Relaxed structures from a DFT study of ZnO (P63mc) with Al on 1.39% of the Zn sites (5.9×10²⁰ cm⁻³); periodic array of neutral dopants, at the undoped r2SCAN lattice

They can include metastable forms, forms that only their symmetry keeps from distorting, and reference structures, such as a clean host or a free molecule. Many lattices were held, and may come from another functional.

A doped cell (1 Al, 72 O and 71 Zn atoms), relaxed in r2SCAN on the undoped crystal's lattice:
144
Lattice="-9.7064 -5.604 0 -9.7064 5.604 0 0 0 -15.6349" pbc="T T T"
O -1.618 -0.934 -13.843
O -9.711 -3.747 -13.668
O -6.468 -3.734 -13.664
O -14.56 -0.934 -13.671
O -11.324 -0.937 -13.664
O -8.089 -0.934 -13.671
O -4.842 -0.932 -13.668
O -12.935 1.877 -13.668
O -9.714 1.877 -13.668
O -6.474 1.87 -13.664
O -3.231 1.857 -13.668
O -8.1 4.672 -13.668
Zn -11.324 -4.665 -13.031
Zn -8.081 -4.666 -13.023
Zn -16.178 -1.865 -13.03
Zn -12.944 -1.87 -13.03
Zn -9.704 -1.87 -13.03
Zn -6.471 -1.865 -13.03
Zn -3.24 -1.871 -13.031
Zn -14.557 0.933 -13.03
Zn -11.324 0.925 -13.023
Zn -8.091 0.933 -13.03
Zn -4.861 0.938 -13.023
Zn -9.702 3.733 -13.031
O -8.091 -4.671 -11.054
O -12.941 -1.872 -11.057
O -9.707 -1.872 -11.057
O -6.467 -1.867 -11.057
O -3.221 -1.86 -11.075
O -14.557 0.937 -11.057
O -11.324 0.937 -11.054
O -8.092 0.937 -11.057
O -4.851 0.933 -11.054
O -1.618 0.918 -11.075
O -9.721 3.744 -11.075
O -6.475 3.737 -11.057
Zn -9.709 -3.739 -10.422
Zn -6.471 -3.736 -10.421
Zn -14.56 -0.934 -10.424
Zn -11.324 -0.934 -10.421
Zn -8.089 -0.934 -10.424
Zn -4.849 -0.935 -10.422
Zn -1.618 -0.934 -10.396
Zn -12.941 1.872 -10.422
Zn -9.707 1.872 -10.422
Zn -6.471 1.868 -10.421
Zn -3.233 1.865 -10.422
Zn -8.092 4.669 -10.422
O -9.709 -3.739 -8.446
O -6.472 -3.737 -8.444
O -14.56 -0.934 -8.447
O -11.324 -0.932 -8.444
O -8.089 -0.934 -8.447
O -4.849 -0.935 -8.446
O -1.618 -0.934 -8.431
O -12.941 1.872 -8.446
O -9.707 1.872 -8.446
O -6.47 1.867 -8.444
O -3.232 1.865 -8.446
O -8.093 4.669 -8.446
Zn -11.324 -4.667 -7.806
Zn -8.09 -4.671 -7.815
Zn -12.942 -1.869 -7.82
Zn -9.706 -1.869 -7.82
Zn -6.47 -1.867 -7.82
Zn -3.238 -1.87 -7.806
Zn -14.558 0.934 -7.82
Zn -11.324 0.936 -7.815
Zn -8.09 0.934 -7.82
Zn -4.852 0.933 -7.815
Zn -9.704 3.734 -7.806
Zn -6.472 3.737 -7.82
O -8.092 -4.672 -5.831
O -12.943 -1.872 -5.837
O -9.706 -1.872 -5.837
O -6.468 -1.866 -5.837
O -3.236 -1.868 -5.826
O -14.556 0.935 -5.837
O -11.324 0.938 -5.831
O -8.092 0.935 -5.837
O -4.85 0.932 -5.831
O -1.618 0.934 -5.826
O -9.706 3.736 -5.826
O -6.474 3.738 -5.837
Zn -9.706 -3.735 -5.207
Zn -6.47 -3.735 -5.222
Zn -14.56 -0.934 -5.22
Zn -11.324 -0.935 -5.222
Zn -8.089 -0.934 -5.22
Zn -4.854 -0.934 -5.207
Zn -1.618 -0.934 -5.215
Zn -12.943 1.867 -5.207
Zn -9.706 1.867 -5.207
Zn -6.472 1.869 -5.222
Zn -3.236 1.869 -5.207
Zn -8.088 4.67 -5.207
O -9.716 -3.741 -3.213
O -6.471 -3.736 -3.237
O -14.56 -0.934 -3.233
O -11.324 -0.934 -3.237
O -8.089 -0.934 -3.233
O -4.844 -0.94 -3.213
O -1.618 -0.934 -3.222
O -12.942 1.879 -3.213
O -9.706 1.879 -3.213
O -6.471 1.868 -3.237
O -3.226 1.863 -3.213
O -8.098 4.664 -3.213
Zn -8.083 -4.667 -2.618
Zn -12.941 -1.863 -2.616
Zn -9.707 -1.863 -2.616
Zn -6.475 -1.871 -2.616
Zn -3.232 -1.866 -2.618
Zn -14.564 0.932 -2.616
Zn -11.324 0.927 -2.618
Zn -8.084 0.932 -2.616
Zn -4.859 0.937 -2.618
Zn -1.618 0.93 -2.618
Zn -9.71 3.738 -2.618
Zn -6.467 3.733 -2.616
O -8.095 -4.674 -0.635
O -12.934 -1.889 -0.631
O -9.715 -1.889 -0.631
O -6.449 -1.865 -0.631
O -3.085 -1.781 -0.572
O -1.618 0.76 -0.572
O -11.324 0.941 -0.635
O -4.847 0.93 -0.635
O -14.546 0.951 -0.631
O -8.103 0.951 -0.631
O -6.493 3.739 -0.631
O -9.857 3.823 -0.572
Zn -9.699 -3.741 0.001
Zn -6.473 -3.737 -0.002
Zn -17.796 -0.925 0.001
Zn -14.56 -0.934 -0.012
Zn -11.324 -0.931 -0.002
Zn -8.089 -0.934 -0.012
Zn -4.853 -0.925 0.001
Al -1.618 -0.934 0.001
Zn -12.934 1.864 0.001
Zn -9.715 1.864 0.001
Zn -6.469 1.867 -0.002
Zn -3.243 1.863 0.001
